Relaxed structures: WMoTe4

In WMoTe4, every Mo atom was replaced by Zr or Nb. Each began in the structure of WMoTe4, and the atoms and the lattice relaxed within its symmetry.

WZrTe4 (P21/m), held on the lattice of WMoTe4, relaxed in PBE+D3(BJ) (VASP):
{"group": "P2_1/m", "cell": {"a": 6.302, "b": 3.482, "c": 13.397, "beta": 93.91}, "sites": [["Te", "2e", 0.0584, 0.25, 0.3587], ["Te", "2e", 0.108, 0.75, 0.1523], ["Te", "2e", 0.4114, 0.75, 0.8911], ["Te", "2e", 0.4441, 0.25, 0.6521], ["W", "2e", 0.1815, 0.25, 0.0059], ["Zr", "2e", 0.2567, 0.75, 0.5022]]}
